Relaxed structures: Nb13W3

One point defect at a time was put into Nb13W3: Nb vacancy (site 2 of 7); Nb vacancy (site 3 of 7); W vacancy (next to 7 Nb and 1 W). The perfect cell has 32 atoms. Its lattice was held, and the atoms relaxed.

A neutral Nb vacancy (site 2 of 7) in Nb13W3 (Amm2), 32-atom cell, relaxed in r2SCAN:
{"group": "Imm2", "cell": {"a": 9.279, "b": 13.045, "c": 9.26}, "sites": [["Nb", "2a", 0, 0, 0.001], ["Nb", "2b", 0, 0.5, 0.5037], ["Nb", "2b", 0, 0.5, 0.9978], ["Nb", "4c", 0.2417, 0.5, 0.7477], ["Nb", "4c", 0.2452, 0, 0.755], ["Nb", "4d", 0, 0.1205, 0.2663], ["Nb", "4d", 0, 0.2507, 0.0013], ["Nb", "4d", 0, 0.3717, 0.2486], ["Nb", "8e", 0.2354, 0.1211, 0.5041], ["Nb", "8e", 0.2458, 0.251, 0.7547], ["Nb", "8e", 0.2475, 0.1284, 0.0029], ["W", "4d", 0, 0.1253, 0.7477], ["W", "4d", 0, 0.2517, 0.5091], ["W", "4d", 0, 0.3736, 0.7537]]}

A neutral Nb vacancy (site 2 of 7) in Nb13W3 (Amm2), 32-atom cell, relaxed in PBEsol:
{"group": "Imm2", "cell": {"a": 9.187, "b": 12.95, "c": 9.179}, "sites": [["Nb", "2a", 0, 0, 0.0007], ["Nb", "2b", 0, 0.5, 0.5041], ["Nb", "2b", 0, 0.5, 0.9993], ["Nb", "4c", 0.243, 0.5, 0.7489], ["Nb", "4c", 0.2462, 0, 0.7548], ["Nb", "4d", 0, 0.1211, 0.265], ["Nb", "4d", 0, 0.2505, 0.0011], ["Nb", "4d", 0, 0.3723, 0.249], ["Nb", "8e", 0.2369, 0.1215, 0.5039], ["Nb", "8e", 0.2467, 0.2505, 0.7544], ["Nb", "8e", 0.2476, 0.1279, 0.0031], ["W", "4d", 0, 0.125, 0.7478], ["W", "4d", 0, 0.252, 0.5083], ["W", "4d", 0, 0.3736, 0.7541]]}

A neutral Nb vacancy (site 3 of 7) in Nb13W3 (Amm2), 32-atom cell, relaxed in r2SCAN (doubtful: the result may have an error that comes from the set-up or the analysis):
{"group": "Imm2", "cell": {"a": 9.279, "b": 13.045, "c": 9.26}, "sites": [["Nb", "2a", 0, 0, 0.0027], ["Nb", "4c", 0.242, 0, 0.7594], ["Nb", "4c", 0.2457, 0.5, 0.7522], ["Nb", "4d", 0, 0.1263, 0.263], ["Nb", "4d", 0, 0.2469, 0.999], ["Nb", "4d", 0, 0.2495, 0.5056], ["Nb", "4d", 0, 0.3818, 0.246], ["Nb", "8e", 0.2408, 0.3813, 0.0038], ["Nb", "8e", 0.2441, 0.3734, 0.5038], ["Nb", "8e", 0.2454, 0.2496, 0.7527], ["W", "2a", 0, 0, 0.5095], ["W", "2b", 0, 0.5, 0.5071], ["W", "4d", 0, 0.1249, 0.7491], ["W", "4d", 0, 0.3784, 0.7527]]}

A neutral Nb vacancy (site 3 of 7) in Nb13W3 (Amm2), 32-atom cell, relaxed in PBEsol (doubtful: the result may have an error that comes from the set-up or the analysis):
{"group": "Imm2", "cell": {"a": 9.187, "b": 12.95, "c": 9.179}, "sites": [["Nb", "2a", 0, 0, 0.0024], ["Nb", "4c", 0.2433, 0, 0.7582], ["Nb", "4c", 0.2467, 0.5, 0.7523], ["Nb", "4d", 0, 0.1261, 0.2616], ["Nb", "4d", 0, 0.2474, 0.9997], ["Nb", "4d", 0, 0.2496, 0.5059], ["Nb", "4d", 0, 0.3809, 0.247], ["Nb", "8e", 0.2416, 0.3806, 0.0038], ["Nb", "8e", 0.2449, 0.3737, 0.5037], ["Nb", "8e", 0.2462, 0.2499, 0.7531], ["W", "2a", 0, 0, 0.5083], ["W", "2b", 0, 0.5, 0.5072], ["W", "4d", 0, 0.125, 0.7493], ["W", "4d", 0, 0.378, 0.7533]]}

A neutral W vacancy (next to 7 Nb and 1 W) in Nb13W3 (Amm2), 32-atom cell, relaxed in r2SCAN:
31
Lattice="-6.5226 -4.6395 4.6301 6.5226 4.6395 4.6301 -6.5226 4.6395 4.6301" pbc="T T T"
Nb -0.029 0 0.051
Nb -1.631 0 2.349
Nb -3.24 2.316 2.349
Nb -4.874 -2.32 4.633
Nb -4.874 2.32 4.633
W -3.243 0 4.711
Nb -0.014 0 4.659
Nb -1.636 2.308 4.66
Nb 1.641 2.257 4.714
Nb -3.244 4.639 4.674
Nb -6.466 0 4.791
W -1.621 0 6.944
Nb -6.484 -2.203 6.985
Nb -3.314 -2.183 6.967
W -8.222 0 6.963
Nb -6.483 2.203 6.985
Nb -3.314 2.183 6.967
Nb -9.763 2.324 6.979
Nb -0.027 2.324 6.986
Nb -4.863 4.639 7.008
Nb -1.644 4.639 6.999
Nb 1.639 4.639 6.989
Nb -0.027 6.955 6.986
Nb -6.473 0 9.172
Nb -3.312 0 9.179
Nb -8.158 2.331 9.29
Nb -4.882 2.382 9.344
Nb -1.652 2.353 9.285
W -3.252 4.639 9.314
Nb -1.652 6.926 9.285
W -4.89 4.639 11.606

A neutral W vacancy (next to 7 Nb and 1 W) in Nb13W3 (Amm2), 32-atom cell, relaxed in PBEsol:
31
Lattice="-6.4748 -4.5933 4.5895 6.4748 4.5933 4.5895 -6.4748 4.5933 4.5895" pbc="T T T"
Nb -0.025 0 0.05
Nb -1.621 0 2.332
Nb -3.219 2.289 2.327
Nb -4.841 -2.301 4.594
Nb -0.012 0 4.616
Nb -4.841 2.301 4.594
Nb -1.626 2.287 4.622
Nb -3.222 4.593 4.634
Nb -6.42 0 4.74
W -3.224 0 4.668
Nb 1.628 2.243 4.665
Nb -6.439 -2.191 6.923
Nb -3.287 -2.172 6.908
W -8.159 0 6.903
W -1.602 0 6.888
Nb -6.439 2.191 6.923
Nb -3.287 2.172 6.908
Nb -9.694 2.304 6.917
Nb -0.024 2.304 6.923
Nb -4.832 4.593 6.939
Nb -1.632 4.593 6.937
Nb 1.625 4.593 6.93
Nb -0.024 6.883 6.923
Nb -6.431 0 9.102
Nb -3.282 0 9.109
Nb -8.101 2.306 9.211
Nb -1.635 2.322 9.204
W -3.228 4.593 9.227
Nb -1.635 6.864 9.204
Nb -4.847 2.35 9.255
W -4.853 4.593 11.502
